Relaxed structures: LiInTi2O6

One point defect at a time was put into LiInTi2O6: Ti vacancy (site 1 of 2); In vacancy. The perfect cell has 40 atoms. Its lattice was held, and the atoms relaxed.

A neutral Ti vacancy (site 1 of 2) in LiInTi2O6 (R3), 40-atom cell, spin-polarized, relaxed in PBEsol (Quantum ESPRESSO):
{"group": "R3", "cell": {"a": 10.202, "c": 14.256}, "sites": [["In", "3a", 0, 0, 0.6628], ["In", "9b", 0.1666, 0.8303, 0.9762], ["Li", "3a", 0, 0, 0.3705], ["Li", "9b", 0.166, 0.3422, 0.7047], ["O", "9b", 0.0094, 0.1834, 0.5786], ["O", "9b", 0.0122, 0.6676, 0.2366], ["O", "9b", 0.013, 0.1587, 0.2397], ["O", "9b", 0.0221, 0.3528, 0.0888], ["O", "9b", 0.0269, 0.8521, 0.0843], ["O", "9b", 0.1518, 0.4426, 0.5856], ["O", "9b", 0.161, 0.6805, 0.0887], ["O", "9b", 0.1679, 0.6741, 0.4142], ["Ti", "3a", 0, 0, 0.1437], ["Ti", "9b", 0.1605, 0.3358, 0.1833], ["Ti", "9b", 0.1606, 0.8207, 0.4763]]}

A neutral In vacancy in LiInTi2O6 (R3), 40-atom cell, spin-polarized, relaxed in PBEsol (Quantum ESPRESSO):
39
Lattice="5.1011 -2.9451 4.7519 0 5.8902 4.7519 -5.1011 -2.9451 4.7519" pbc="T T T"
Ti -0.028 0.003 2.077
O 0.699 -1.384 3.486
O -1.554 0.084 3.469
O 0.835 1.289 3.479
In -2.592 -1.494 4.43
In 2.586 -1.495 4.446
In -0.01 2.976 4.447
Li -0.001 -0.01 5.204
O -3.439 -2.727 6.038
O 1.648 -2.74 6
O 4.085 -1.6 6.026
O -3.208 -0.056 5.972
O 1.541 2.804 6
O -0.656 4.34 6.034
O -1.023 -1.542 6.08
O 1.842 -0.103 6.072
O -0.828 1.636 6.076
Ti -2.513 1.459 6.841
Ti 0.002 -2.888 6.881
Ti 2.508 1.445 6.864
Ti -2.595 -1.476 7.42
Ti 2.513 -1.496 7.449
Ti 0.033 2.956 7.442
O 0.659 -4.42 8.178
O -4.133 1.592 8.186
O 3.494 2.78 8.201
O -1.581 -2.794 8.268
O 0.935 -1.858 8.268
O 3.205 0.046 8.269
O -2.183 0.137 8.28
O 1.165 1.776 8.28
O -1.647 2.763 8.254
Li 0.026 -2.685 9.841
Li 2.335 1.376 9.841
Li -2.375 1.348 9.854
O -0.928 -1.344 10.819
O 1.623 -0.109 10.829
O -0.716 1.476 10.822
Ti -0.024 0.02 11.749
